Relaxed structures from a DFT study of Cu on As's site in As2Se3 (C2/m)

They can include metastable forms and reference structures, such as a clean host or a free molecule. Learned potentials proposed many of the starting structures, and made any amorphous part.

A periodic cell (As19CuSe30), relaxed in r2SCAN+rVV10:
50
Lattice="-0.8078 0 9.4708 6.8407 -9.333 0.0162 6.8407 9.333 0.0162" pbc="T T T"
Se 5.062 -5.586 0.308
Se 5.117 -1.926 0.297
Se 5.074 1.91 0.251
Se 5.039 5.562 0.29
Se 11.914 -0.01 0.373
As 9.485 -3.742 1.335
As 2.831 -1.864 1.302
As 9.599 -0.001 1.324
As 2.795 1.851 1.29
As 9.528 3.733 1.327
Se 7.048 0.008 2.591
Se 7.078 -3.756 2.682
Se 7.078 3.766 2.68
Se 7.16 -7.479 2.805
Se 7.166 7.449 2.775
Se 10.225 -1.85 3.21
Se 3.539 -0.008 3.191
Se 10.236 1.853 3.227
Se 3.525 3.757 3.241
Se 3.526 -3.76 3.263
As 7.94 -1.88 3.994
As 7.95 1.879 3.996
As 1.305 -0.018 4.122
As 8.175 -5.717 4.232
As 8.149 5.679 4.195
As 4.732 -1.896 5.33
As 4.703 1.896 5.296
As 4.883 -5.605 5.422
As 4.85 5.611 5.407
As 11.722 -0.002 5.46
Se 2.524 -1.889 6.242
Se 2.483 1.909 6.18
Se 9.467 -3.665 6.325
Se 9.502 3.68 6.342
Se 9.493 0.003 6.36
Se 5.806 -3.694 6.748
Se 5.753 3.694 6.734
Se 5.853 -7.484 6.808
Se 5.831 7.471 6.806
Se 5.432 0.012 6.868
As 3.415 -3.757 8.225
As 10.216 -1.874 8.196
Cu 3.537 -0.026 8.244
As 10.227 1.87 8.183
As 3.361 3.767 8.203
Se 1.33 -0.012 9.141
Se 7.858 -5.629 9.206
Se 7.88 -1.859 9.171
Se 7.893 1.877 9.166
Se 7.908 5.619 9.2

A periodic cell (As19CuSe30), relaxed in r2SCAN+rVV10:
50
Lattice="-0.8078 0 9.4708 6.8407 -9.333 0.0162 6.8407 9.333 0.0162" pbc="T T T"
Se 5.018 -5.575 0.295
Se 5.065 -1.95 0.296
Se 5.061 1.951 0.297
Se 5.012 5.573 0.294
Se 11.887 -0.001 0.402
As 2.78 -1.867 1.325
As 9.574 0.001 1.341
As 2.774 1.867 1.325
As 9.454 -3.734 1.361
As 9.459 3.733 1.359
Se 7.018 -0.001 2.587
Se 7.053 -3.735 2.673
Se 7.055 3.733 2.67
Se 7.135 -7.463 2.813
Se 7.139 7.459 2.809
Se 10.191 -1.85 3.23
Se 3.536 -0.002 3.211
Se 10.193 1.848 3.232
Se 3.51 -3.767 3.284
Se 3.505 3.764 3.281
As 7.901 -1.875 3.997
As 7.903 1.873 3.997
As 1.291 -0.003 4.133
As 8.15 -5.726 4.265
As 8.151 5.72 4.259
As 4.688 -1.911 5.318
As 4.686 1.907 5.317
As 4.833 -5.607 5.429
As 4.829 5.606 5.429
As 11.697 -0.002 5.485
Se 2.454 -1.907 6.178
Se 2.452 1.905 6.174
Se 9.445 -3.65 6.346
Se 9.451 3.65 6.348
Se 9.469 -0.001 6.368
Se 5.759 -3.704 6.746
Se 5.755 3.701 6.744
Se 5.824 -7.475 6.822
Se 5.821 7.471 6.821
Se 5.367 0 6.877
As 3.363 -3.78 8.219
As 10.195 -1.859 8.202
As 10.2 1.857 8.201
As 3.356 3.778 8.218
Cu 3.56 -0.002 8.377
Se 7.85 -5.62 9.232
Se 7.864 -1.867 9.184
Se 1.31 -0.006 9.173
Se 7.867 1.867 9.185
Se 7.856 5.615 9.23

A periodic cell (As19CuSe30, charge -4), relaxed in r2SCAN+rVV10:
50
Lattice="-0.8078 0 9.4708 6.8407 -9.333 0.0162 6.8407 9.333 0.0162" pbc="T T T"
Se 5.069 -5.617 0.241
Se 5.034 5.613 0.21
Se 5.101 -1.979 0.291
Se 11.854 -0.007 0.305
Se 5.118 1.996 0.283
As 2.748 -1.835 1.153
As 9.331 -3.72 1.264
As 2.794 1.82 1.295
As 9.535 0.145 1.514
As 9.405 3.607 1.562
Se 7.118 -3.665 2.632
Se 6.995 0.005 2.628
Se 7.053 3.736 2.666
Se 7.24 -7.489 2.897
Se 7.207 7.494 2.879
Se 10.299 1.875 3.065
Se 3.552 -3.78 3.247
Se 10.245 -1.81 3.229
Se 3.696 0.026 3.17
Se 3.646 3.719 3.311
As 7.965 -1.919 4.014
As 1.438 0.049 4.171
As 7.297 1.871 4.184
As 8.291 5.836 4.382
As 8.388 -5.894 4.566
As 4.852 1.901 5.032
As 4.807 -1.91 5.247
As 4.772 5.599 5.292
As 4.722 -5.631 5.379
As 11.501 0.005 5.431
Se 2.547 -1.879 6.09
Se 9.402 -3.688 6.215
Se 2.224 1.871 6.269
Se 9.356 3.697 6.314
Se 9.288 -0.003 6.36
Se 5.785 -3.774 6.637
Se 5.737 3.739 6.625
Se 5.495 -0.031 6.7
Se 5.743 7.523 6.703
Se 5.667 -7.511 6.787
As 10.12 -1.849 8.224
As 10.143 1.863 8.213
As 3.401 3.737 8.183
As 3.39 -3.828 8.275
Cu 3.931 0.02 8.479
Se 7.797 -1.975 9.123
Se 1.33 0.048 9.11
Se 7.853 -5.634 9.235
Se 7.799 1.887 9.242
Se 7.883 5.707 9.152

A periodic cell (As39CuSe60, charge -4), relaxed in r2SCAN+rVV10:
100
Lattice="-13.6814 0 -0.0324 -6.0329 9.333 -9.487 -6.0329 -9.333 -9.487" pbc="T T T"
Se -13.822 -0.006 -18.721
As -16.106 0.155 -17.542
Se -18.644 0.01 -16.266
Se -11.778 -1.916 -16.138
Se -11.706 1.808 -16.001
Se -15.269 1.899 -16.002
Se -22.21 -0.038 -15.886
Se -15.363 -1.825 -15.777
As -17.574 -1.84 -14.856
As -10.714 -0.116 -14.76
As -10.697 -3.702 -14.706
As -18.159 1.903 -14.741
As -10.534 3.431 -14.352
As -20.531 1.846 -13.876
As -20.918 -1.934 -13.769
As -14.159 -3.749 -13.643
As -14.106 0 -13.565
As -14.142 3.752 -13.592
Se -9.422 -1.857 -12.821
Se -9.51 5.633 -12.761
Se -9.493 -5.633 -12.719
Se -16.358 -3.697 -12.654
Se -16.337 0.024 -12.663
Se -9.71 1.829 -12.682
Se -16.349 3.729 -12.623
Se -19.865 -0.064 -12.379
Se -13.147 -5.602 -12.271
Se -19.901 -3.753 -12.336
Se -19.959 3.706 -12.322
Se -13.09 5.586 -12.253
Se -13.091 -1.835 -12.249
Se -13.176 1.881 -12.141
As -8.802 3.578 -10.969
As -8.72 -7.487 -10.828
As -8.711 -3.687 -10.778
As -15.557 -1.911 -10.759
As -15.572 1.854 -10.821
As -15.579 5.578 -10.791
As -15.556 -5.551 -10.682
As -8.696 7.437 -10.744
Cu -7.579 0 -10.495
Se -11.048 -3.616 -9.936
Se -17.908 5.612 -9.871
Se -11.014 -7.466 -9.777
Se -17.915 -1.9 -9.845
Se -11.105 0.053 -9.793
Se -17.956 1.863 -9.842
Se -11.094 3.717 -9.791
Se -11.041 7.364 -9.801
Se -17.946 -5.592 -9.745
Se -7.867 1.948 -9.27
Se -7.828 5.586 -9.264
Se -14.697 -7.437 -9.151
Se -7.807 -5.559 -9.245
Se -14.666 -3.734 -9.193
Se -7.865 -1.911 -9.206
Se -14.722 3.724 -9.152
Se -14.689 7.477 -9.176
Se -14.729 0.002 -9.126
As -10.25 -1.769 -8.403
As -10.188 1.764 -8.303
As -10.171 5.586 -8.276
As -17.078 0.021 -8.217
As -17.09 3.709 -8.204
As -17.023 7.475 -8.204
As -17.077 -7.466 -8.071
As -17.241 -3.735 -8.087
As -10.048 -5.669 -8.048
Se -12.647 -5.558 -6.799
Se -5.79 -3.632 -6.82
Se -5.873 0.081 -6.78
Se -12.65 -1.888 -6.711
Se -12.623 1.884 -6.692
Se -5.809 3.767 -6.681
Se -12.562 5.616 -6.735
Se -16.298 1.862 -6.391
Se -16.197 5.557 -6.369
Se -16.196 -5.635 -6.292
Se -9.367 -3.755 -6.261
Se -16.322 -1.82 -6.322
Se -9.374 -0.016 -6.322
Se -9.345 3.737 -6.169
As -11.607 -3.728 -5.387
As -4.926 -1.856 -5.439
As -11.593 0.005 -5.385
As -4.86 1.894 -5.386
As -11.584 3.737 -5.329
As -14.943 -3.737 -4.217
As -8.172 1.899 -4.179
As -14.9 3.709 -4.157
As -8.064 -1.848 -4.104
As -14.952 -0.024 -4.143
Se -10.294 -1.871 -3.17
Se -3.48 0.014 -3.171
Se -10.358 1.85 -3.175
Se -13.921 -1.887 -2.802
Se -13.901 1.847 -2.787
Se -7.106 0.01 -2.734
As -9.535 0.036 -1.317
Se -11.877 0.004 -0.305

A periodic cell (As19CuSe30, charge -4), relaxed in r2SCAN+rVV10:
50
Lattice="-0.8078 0 9.4708 6.8407 -9.333 0.0162 6.8407 9.333 0.0162" pbc="T T T"
Se 5.141 -1.995 0.218
Se 5.13 2.002 0.211
Se 5.03 -5.642 0.296
Se 11.934 -0.003 0.327
Se 4.944 5.632 0.343
As 2.815 -1.835 1.201
As 2.807 1.844 1.213
As 9.373 -3.642 1.308
As 9.39 3.561 1.415
As 9.531 0.077 1.621
Se 6.938 0.01 2.529
Se 6.949 3.717 2.628
Se 6.963 -3.729 2.653
Se 7.281 -7.452 2.975
Se 7.274 7.474 2.966
Se 10.075 -1.789 3.229
Se 10.07 1.796 3.161
Se 3.738 0.026 3.288
Se 3.647 -3.799 3.366
Se 3.692 3.772 3.375
As 7.569 -1.935 3.982
As 7.27 1.922 4.125
As 1.477 0.036 4.241
As 8.351 5.825 4.482
As 8.399 -5.876 4.579
As 4.822 1.947 5.012
As 4.8 -5.601 5.247
As 4.74 -1.931 5.152
As 4.805 5.589 5.252
As 11.709 0.005 5.466
Se 9.441 -3.641 6.24
Se 2.479 -1.872 6.151
Se 2.365 1.874 6.228
Se 9.438 3.631 6.258
Se 9.447 -0.007 6.363
Se 5.796 -3.81 6.548
Se 5.565 -0.003 6.594
Se 5.769 3.798 6.565
Se 5.809 -7.493 6.745
Se 5.829 7.503 6.768
As 3.403 -3.883 8.209
As 10.194 -1.785 8.249
As 10.231 1.806 8.243
As 3.376 3.814 8.156
Cu 4.272 0.006 8.503
Se 7.861 -5.675 9.223
Se 7.829 -1.967 9.151
Se 7.838 1.96 9.171
Se 7.893 5.687 9.217
Se 1.183 0.008 9.305

A periodic cell (As19CuSe30, charge -4), relaxed in r2SCAN+rVV10:
50
Lattice="-0.8078 0 9.4708 6.8407 -9.333 0.0162 6.8407 9.333 0.0162" pbc="T T T"
Se 5.068 -5.587 0.241
Se 5.061 1.927 0.238
Se 5.081 5.606 0.231
Se 5.05 -1.927 0.271
Se 11.864 0.021 0.376
As 2.69 -1.799 1.105
As 2.759 1.797 1.234
As 9.391 -3.692 1.276
As 9.566 0.131 1.419
As 9.398 3.586 1.596
Se 7.135 -3.681 2.611
Se 6.932 -0.024 2.585
Se 7.03 3.735 2.656
Se 7.222 -7.423 3.032
Se 7.197 7.515 2.973
Se 10.246 1.863 3.08
Se 10.228 -1.794 3.231
Se 3.675 0.032 3.18
Se 3.542 -3.802 3.28
Se 3.684 3.72 3.435
As 7.917 -1.878 3.957
As 7.237 1.859 4.134
As 1.435 0.045 4.201
As 8.326 5.857 4.456
As 8.377 -5.892 4.662
As 4.818 1.882 4.97
As 4.873 -1.947 5.206
As 4.785 5.534 5.291
As 4.718 -5.632 5.376
As 11.593 -0.015 5.477
Se 2.615 -1.845 6.104
Se 9.451 -3.651 6.288
Se 9.371 -0.009 6.345
Se 9.347 3.671 6.343
Se 2.232 1.874 6.36
Se 5.809 -3.792 6.62
Se 5.749 -0.1 6.552
Se 5.751 3.692 6.61
Se 5.67 -7.467 6.83
Se 5.811 7.541 6.773
As 3.373 3.724 8.11
As 10.246 -1.882 8.234
As 10.153 1.889 8.198
As 3.382 -3.817 8.262
Cu 4.397 -0.005 8.421
Se 7.859 -1.994 9.137
Se 7.861 5.764 9.087
Se 7.866 -5.615 9.213
Se 1.05 0.074 9.243
Se 7.792 1.886 9.236

A periodic cell (As39CuSe60, charge -4), relaxed in r2SCAN+rVV10:
100
Lattice="-13.6814 0 -0.0324 -6.0329 9.333 -9.487 -6.0329 -9.333 -9.487" pbc="T T T"
Se -13.844 -0.001 -18.725
As -16.127 0.144 -17.555
Se -18.684 -0.004 -16.317
Se -11.783 -1.898 -16.132
Se -11.72 1.824 -16.031
Se -15.338 1.907 -15.997
Se -22.209 -0.038 -15.907
Se -15.387 -1.808 -15.804
As -17.604 -1.83 -14.889
As -10.72 -0.094 -14.782
As -18.282 1.9 -14.787
As -10.655 -3.66 -14.667
As -10.567 3.427 -14.37
As -20.667 1.845 -13.939
As -20.907 -1.952 -13.804
As -14.163 -3.752 -13.673
As -14.109 0.016 -13.572
As -14.178 3.765 -13.619
Se -9.437 -1.875 -12.876
Se -9.561 5.654 -12.765
Se -9.498 -5.634 -12.749
Se -16.356 -3.689 -12.678
Se -16.353 0.022 -12.685
Se -9.78 1.831 -12.674
Se -16.392 3.727 -12.659
Se -19.916 -0.067 -12.427
Se -20.008 3.696 -12.39
Se -13.149 -5.6 -12.314
Se -19.907 -3.756 -12.346
Se -13.092 -1.822 -12.267
Se -13.132 5.586 -12.264
Se -13.21 1.906 -12.144
As -8.823 3.593 -10.981
As -15.604 1.872 -10.858
As -8.742 -7.492 -10.819
As -8.719 -3.713 -10.777
As -15.565 -1.905 -10.795
As -15.618 5.572 -10.818
As -8.716 7.433 -10.781
As -15.56 -5.542 -10.708
Cu -7.653 0.007 -10.568
Se -11.07 -3.629 -9.962
Se -17.921 -1.926 -9.871
Se -17.998 1.875 -9.868
Se -17.952 5.63 -9.886
Se -11.04 -7.47 -9.804
Se -17.948 -5.591 -9.771
Se -11.14 0.057 -9.81
Se -11.117 3.738 -9.813
Se -11.071 7.365 -9.833
Se -7.894 1.947 -9.307
Se -7.849 5.589 -9.286
Se -14.704 -7.444 -9.186
Se -7.828 -5.552 -9.233
Se -14.674 -3.731 -9.216
Se -7.898 -1.897 -9.245
Se -14.768 3.741 -9.19
Se -14.722 7.465 -9.209
Se -14.755 0.021 -9.143
As -10.279 -1.775 -8.428
As -10.218 1.777 -8.326
As -10.193 5.608 -8.303
As -17.089 0.047 -8.235
As -17.159 3.709 -8.225
As -17.048 7.458 -8.219
As -17.082 -7.472 -8.113
As -10.097 -5.676 -8.06
As -17.257 -3.71 -8.124
Se -12.698 -5.56 -6.857
Se -5.805 -3.623 -6.857
Se -5.906 0.075 -6.8
Se -12.581 5.624 -6.761
Se -12.683 -1.883 -6.741
Se -12.642 1.902 -6.714
Se -5.829 3.755 -6.701
Se -9.408 -0.008 -6.353
Se -16.33 1.869 -6.437
Se -16.201 5.554 -6.398
Se -16.198 -5.628 -6.26
Se -9.412 -3.76 -6.286
Se -16.341 -1.807 -6.341
Se -9.349 3.754 -6.183
As -4.951 -1.851 -5.468
As -11.658 -3.731 -5.422
As -11.62 0.007 -5.402
As -4.9 1.898 -5.421
As -11.604 3.745 -5.349
As -15.01 -3.743 -4.258
As -14.959 -0.017 -4.151
As -8.199 1.91 -4.229
As -14.897 3.705 -4.158
As -8.098 -1.849 -4.127
Se -10.34 -1.863 -3.215
Se -3.492 0.021 -3.183
Se -10.38 1.864 -3.21
Se -13.951 -1.876 -2.818
Se -7.131 0 -2.763
Se -13.905 1.847 -2.792
As -9.55 0.027 -1.355
Se -11.893 0.026 -0.306

A periodic cell (As19CuSe30, charge -4), relaxed in r2SCAN+rVV10:
50
Lattice="-0.8078 0 9.4708 6.8407 -9.333 0.0162 6.8407 9.333 0.0162" pbc="T T T"
Se 5.149 -5.533 0.044
Se 4.976 1.706 0.137
Se 11.785 0.002 0.245
Se 5.029 5.685 0.341
As 2.498 -1.839 0.993
As 9.41 -0.041 1.161
As 2.701 1.647 1.207
As 9.618 -3.86 1.333
As 9.463 3.557 1.502
Se 7.162 3.634 2.671
Se 7.167 -7.375 2.757
Se 7.057 -3.844 2.819
Se 6.97 -0.101 2.751
Se 7.055 7.489 2.945
Se 10.62 2.007 3.022
Se 3.498 0.033 3.081
Se 10.215 -1.853 3.202
Se 3.563 3.732 3.187
Se 3.508 -3.607 3.396
As 7.999 -1.919 4.111
As 1.298 0.067 4.067
As 7.81 1.859 4.149
As 8.197 -5.68 4.199
As 8.188 5.899 4.521
As 4.359 -5.475 4.779
As 5.513 1.917 5.199
As 4.617 5.587 5.25
As 11.668 -0.032 5.427
As 4.616 -1.481 5.724
Se 9.238 3.662 6.135
Se 2.135 -1.813 6.242
Se 9.416 -0.012 6.209
Se 9.284 -3.738 6.283
Se 2.554 1.626 6.449
Se 5.573 -3.44 6.621
Se 5.839 3.858 6.605
Se 5.701 -7.534 6.706
Se 6.271 0.3 6.812
Se 5.65 7.369 6.787
Cu 4.101 -0.038 7.811
As 10.357 1.886 8.038
As 3.215 3.359 7.976
As 3.326 -3.802 8.111
As 10.17 -1.966 8.18
Se 7.847 -5.631 9.139
Se 7.714 5.645 9.096
Se 7.763 -1.874 9.195
Se 0.768 0.004 9.241
Se 7.813 1.951 9.261
Se 4.033 -1.823 9.48

A periodic cell (As39CuSe60, charge -1, atomic moments summing to 0.8 μB), relaxed in r2SCAN+rVV10:
100
Lattice="-13.6814 0 -0.0324 -6.0329 9.333 -9.487 -6.0329 -9.333 -9.487" pbc="T T T"
Se -13.889 0.006 -18.659
As -16.219 0.006 -17.696
Se -11.784 -1.873 -16.151
Se -18.673 -0.003 -16.222
Se -11.785 1.872 -16.149
Se -15.428 1.858 -15.851
Se -15.415 -1.862 -15.849
Se -22.239 -0.005 -15.849
As -17.631 -1.87 -14.889
As -17.649 1.877 -14.896
As -10.75 -0.002 -14.778
As -10.737 3.68 -14.751
As -10.736 -3.684 -14.749
As -20.961 -1.889 -13.686
As -20.962 1.878 -13.689
As -14.101 -3.743 -13.608
As -14.079 -0.002 -13.578
As -14.104 3.735 -13.609
Se -9.492 -1.846 -12.756
Se -9.499 1.848 -12.758
Se -9.492 -5.631 -12.706
Se -16.323 -3.721 -12.669
Se -16.323 0.003 -12.674
Se -16.326 3.724 -12.668
Se -9.484 5.629 -12.702
Se -19.948 -3.734 -12.265
Se -19.943 3.723 -12.273
Se -13.096 -5.599 -12.244
Se -13.087 -1.859 -12.216
Se -20.19 0.001 -12.171
Se -13.09 1.86 -12.213
Se -13.099 5.593 -12.248
As -8.734 -7.466 -10.823
As -15.56 -5.593 -10.788
As -8.679 -3.715 -10.77
As -15.55 -1.874 -10.794
Cu -8.595 -0.002 -10.831
As -15.551 1.866 -10.79
As -8.68 3.707 -10.772
As -15.563 5.579 -10.791
As -8.731 7.453 -10.823
Se -10.87 0.002 -9.887
Se -11.062 -7.457 -9.829
Se -17.904 -5.618 -9.83
Se -11.048 -3.71 -9.827
Se -17.898 -1.88 -9.838
Se -17.9 1.874 -9.828
Se -11.041 3.709 -9.829
Se -17.906 5.602 -9.828
Se -11.053 7.442 -9.83
Se -7.849 -1.871 -9.257
Se -7.847 1.866 -9.263
Se -14.693 -7.472 -9.186
Se -7.843 -5.577 -9.2
Se -14.692 -3.729 -9.181
Se -14.684 0.001 -9.158
Se -14.692 3.735 -9.178
Se -7.835 5.576 -9.201
Se -14.692 7.473 -9.188
As -10.145 -1.826 -8.255
As -10.144 1.83 -8.26
As -17.041 -7.468 -8.183
As -10.189 -5.569 -8.195
As -17.072 -3.724 -8.186
As -17.038 0 -8.196
As -17.071 3.727 -8.182
As -10.177 5.577 -8.189
As -17.043 7.471 -8.184
Se -12.626 -5.592 -6.776
Se -12.632 -1.856 -6.763
Se -5.819 0.003 -6.796
Se -12.623 1.865 -6.757
Se -12.613 5.595 -6.76
Se -5.783 -3.737 -6.742
Se -5.778 3.739 -6.737
Se -16.273 -1.866 -6.365
Se -9.361 -0.003 -6.354
Se -16.268 1.854 -6.362
Se -16.206 -5.597 -6.342
Se -9.389 -3.751 -6.318
Se -9.372 3.748 -6.313
Se -16.206 5.586 -6.337
As -11.619 -3.71 -5.404
As -4.844 -1.874 -5.417
As -11.595 0.005 -5.415
As -4.838 1.879 -5.409
As -11.599 3.719 -5.394
As -14.894 -3.729 -4.141
As -8.079 -1.875 -4.128
As -14.897 -0.007 -4.128
As -8.075 1.867 -4.127
As -14.903 3.72 -4.14
Se -10.305 -1.871 -3.205
Se -3.45 -0.002 -3.172
Se -10.302 1.87 -3.205
Se -13.898 -1.864 -2.757
Se -13.907 1.855 -2.754
Se -7.084 -0.004 -2.748
As -9.529 -0.009 -1.325
Se -11.875 -0.006 -0.319

A periodic cell (As19CuSe30, charge -1, atomic moments summing to 0.8 μB), relaxed in r2SCAN+rVV10:
50
Lattice="-0.8078 0 9.4708 6.8407 -9.333 0.0162 6.8407 9.333 0.0162" pbc="T T T"
Se 4.963 -1.741 0.194
Se 4.965 1.74 0.193
Se 5.035 -5.586 0.332
Se 11.847 0 0.336
Se 5.035 5.583 0.331
As 2.658 -1.785 1.24
As 2.66 1.784 1.24
As 9.584 -3.784 1.341
As 9.524 -0.001 1.273
As 9.584 3.782 1.34
Se 7.059 -3.751 2.731
Se 7.065 -0.003 2.713
Se 7.058 3.748 2.728
Se 7.071 -7.447 2.752
Se 7.07 7.443 2.752
Se 3.452 -3.743 3.227
Se 10.269 -1.874 3.207
Se 3.431 -0.003 3.208
Se 10.268 1.869 3.207
Se 3.453 3.738 3.227
As 8.073 -5.604 4.12
As 8.033 -1.882 4.071
As 1.194 -0.002 4.063
As 8.03 1.878 4.069
As 8.072 5.599 4.119
As 4.784 -5.582 5.385
As 4.886 -1.831 5.405
As 11.689 -0.001 5.442
As 4.889 1.826 5.406
As 4.785 5.58 5.385
Se 9.421 -3.735 6.317
Se 9.459 -0.001 6.313
Se 9.421 3.732 6.318
Se 2.666 -1.751 6.387
Se 2.668 1.747 6.386
Se 5.912 -0.003 6.696
Se 5.805 -7.446 6.759
Se 5.81 -3.718 6.758
Se 5.809 3.714 6.758
Se 5.805 7.444 6.757
Cu 3.159 -0.001 8.105
As 3.367 -3.656 8.183
As 10.19 -1.878 8.185
As 10.19 1.875 8.185
As 3.367 3.651 8.182
Se 7.87 -5.648 9.16
Se 7.871 -1.889 9.182
Se 7.87 1.883 9.181
Se 7.87 5.642 9.16
Se 0.861 -0.003 9.288

A periodic cell (As39CuSe60, charge -1, atomic moments summing to 0.8 μB), relaxed in r2SCAN+rVV10:
100
Lattice="-13.6814 0 -0.0324 -6.0329 9.333 -9.487 -6.0329 -9.333 -9.487" pbc="T T T"
Se -13.87 0.003 -18.68
As -16.21 0.004 -17.706
Se -18.672 0.002 -16.288
Se -11.824 -1.863 -16.228
Se -11.825 1.863 -16.229
Se -15.444 -1.872 -15.837
Se -22.266 -0.001 -15.841
Se -15.439 1.867 -15.837
As -10.812 -3.725 -14.853
As -17.677 -1.859 -14.914
As -10.81 0.002 -14.867
As -17.67 1.868 -14.913
As -10.815 3.731 -14.857
As -14.117 -3.738 -13.624
As -20.853 -1.835 -13.614
As -14.081 -0.003 -13.599
As -20.851 1.827 -13.612
As -14.112 3.733 -13.626
Se -9.47 -5.586 -12.691
Se -16.335 -3.722 -12.665
Se -16.321 0 -12.691
Se -16.332 3.727 -12.669
Se -9.47 5.586 -12.687
Se -9.379 -1.738 -12.585
Se -9.384 1.744 -12.579
Se -13.097 -5.597 -12.253
Se -19.818 -0.002 -12.305
Se -13.097 5.595 -12.253
Se -19.901 -3.719 -12.23
Se -13.096 -1.872 -12.234
Se -13.096 1.868 -12.234
Se -19.893 3.712 -12.236
Cu -8.856 0.001 -10.855
As -8.702 -7.437 -10.795
As -15.555 -5.598 -10.815
As -8.69 -3.652 -10.789
As -15.559 -1.867 -10.812
As -15.557 1.861 -10.814
As -8.686 3.649 -10.785
As -15.555 5.592 -10.815
As -8.706 7.429 -10.794
Se -11.054 -3.704 -9.852
Se -11.048 3.699 -9.855
Se -11.039 -7.451 -9.826
Se -17.89 -5.604 -9.834
Se -17.906 -1.875 -9.832
Se -17.903 1.876 -9.831
Se -17.889 5.597 -9.833
Se -11.041 7.445 -9.824
Se -11.213 0 -9.728
Se -7.921 -1.734 -9.298
Se -7.918 1.739 -9.298
Se -14.679 -7.46 -9.186
Se -7.828 -5.573 -9.164
Se -14.684 -3.727 -9.183
Se -14.706 0.003 -9.164
Se -14.682 3.73 -9.189
Se -7.828 5.582 -9.157
Se -14.678 7.466 -9.186
As -10.237 -1.786 -8.267
As -10.232 1.791 -8.268
As -17.016 -7.464 -8.207
As -10.159 -5.55 -8.194
As -17.02 -3.727 -8.201
As -17.033 0.004 -8.209
As -17.018 3.733 -8.2
As -10.16 5.558 -8.191
As -17.015 7.469 -8.205
Se -12.639 -5.59 -6.776
Se -12.661 -1.876 -6.763
Se -12.658 1.876 -6.767
Se -12.641 5.594 -6.78
Se -5.8 -3.734 -6.727
Se -5.809 0.001 -6.702
Se -5.792 3.736 -6.725
Se -16.245 -1.864 -6.351
Se -16.244 -5.609 -6.342
Se -9.4 -3.734 -6.312
Se -9.421 -0.002 -6.346
Se -16.24 1.86 -6.35
Se -9.405 3.733 -6.306
Se -16.242 5.607 -6.338
As -11.631 -3.73 -5.404
As -4.784 -1.866 -5.355
As -11.654 0.004 -5.425
As -4.778 1.872 -5.353
As -11.635 3.737 -5.404
As -14.882 -3.758 -4.123
As -8.067 -1.869 -4.123
As -14.888 -0.005 -4.122
As -8.068 1.865 -4.124
As -14.882 3.751 -4.123
Se -10.293 -1.863 -3.185
Se -3.435 0 -3.173
Se -10.293 1.868 -3.186
Se -13.886 -1.878 -2.759
Se -7.059 0 -2.751
Se -13.885 1.874 -2.761
As -9.515 -0.003 -1.329
Se -11.855 -0.005 -0.35

A periodic cell (As19CuSe30, charge +4), relaxed in HSE06:
50
Lattice="-0.8078 0 9.4708 6.8407 -9.333 0.0162 6.8407 9.333 0.0162" pbc="T T T"
Se 4.993 -5.572 0.281
Se 5.034 5.588 0.324
Se 11.886 0.066 0.478
Se 5.138 -2.048 0.761
As 9.561 -3.637 1.249
As 2.67 1.776 1.231
As 9.463 3.674 1.237
As 2.654 -1.773 1.263
As 9.604 0.042 1.52
Se 7.423 -7.363 2.465
Se 7.032 0.026 2.682
Se 7.087 3.753 2.735
Se 7.16 -3.719 2.752
Se 7.15 7.37 2.867
Se 3.462 0.002 3.13
Se 10.267 -1.767 3.191
Se 3.578 -3.814 3.345
Se 10.196 1.857 3.258
Se 3.569 3.876 3.372
As 8.083 -5.602 4.054
As 8.016 -1.801 4.059
As 7.948 1.842 4.068
As 1.369 -0.169 4.211
As 8.058 5.536 4.154
As 4.554 -2.262 4.938
As 4.528 2.369 5.059
As 4.848 5.888 5.428
As 4.857 -5.754 5.477
As 11.787 0.066 5.588
Se 2.438 -1.772 6.077
Se 2.46 2.005 6.188
Se 9.521 -0.017 6.431
Se 9.45 3.7 6.435
Se 5.747 -3.77 6.497
Se 9.444 -3.645 6.451
Se 5.768 3.959 6.49
Se 5.874 7.577 6.918
Se 5.819 -7.451 6.993
Cu 3.086 0.097 7.444
As 3.261 -3.952 8.143
As 3.275 4.037 8.111
As 10.267 -1.698 8.284
As 10.226 1.814 8.286
Se 5.072 -0.862 8.358
Se 4.71 1.367 8.632
Se 7.9 -5.503 9.141
Se 7.943 -1.853 9.237
Se 1.13 -0.024 9.199
Se 7.862 1.939 9.218
Se 7.866 5.574 9.154

A periodic cell (As19CuSe30, charge +3, net moment 1 μB), relaxed in HSE06:
50
Lattice="-0.8078 0 9.4708 6.8407 -9.333 0.0162 6.8407 9.333 0.0162" pbc="T T T"
Se 5.088 -5.584 0.244
Se 5.085 5.583 0.249
Se 11.959 -0.002 0.402
Se 5.178 -1.897 0.55
Se 5.175 1.895 0.558
As 9.626 -3.687 1.163
As 2.709 -1.763 1.198
As 2.711 1.769 1.194
As 9.625 3.686 1.159
As 9.639 -0.001 1.44
Se 7.092 -7.423 2.721
Se 7.148 -3.794 2.716
Se 7.155 -0.003 2.657
Se 7.154 3.789 2.707
Se 7.101 7.419 2.707
Se 3.348 -0.004 3.138
Se 3.556 -3.777 3.325
Se 10.296 -1.86 3.253
Se 10.297 1.852 3.255
Se 3.555 3.773 3.326
As 8.047 -1.876 4.031
As 1.143 -0.003 4.022
As 8.049 1.873 4.029
As 8.043 -5.633 4.119
As 8.042 5.624 4.114
As 4.554 -2.262 4.985
As 4.559 2.258 4.982
As 4.839 -5.773 5.384
As 4.847 5.77 5.383
As 11.703 -0.002 5.457
Se 2.511 -2.01 6.215
Se 2.516 2 6.211
Se 9.458 -3.687 6.393
Se 9.501 -0.002 6.403
Se 9.451 3.681 6.395
Se 5.771 -3.818 6.476
Se 5.782 3.812 6.467
Se 5.836 -7.518 6.824
Se 5.839 7.515 6.826
Cu 2.78 -0.007 7.411
As 3.322 -3.892 7.975
As 3.328 3.889 7.974
As 10.325 -1.778 8.237
As 10.326 1.772 8.236
Se 4.79 0.001 8.721
Se 7.95 -5.548 9.085
Se 7.941 5.541 9.09
Se 7.96 -1.857 9.238
Se 1.1 0.001 9.171
Se 7.959 1.851 9.239
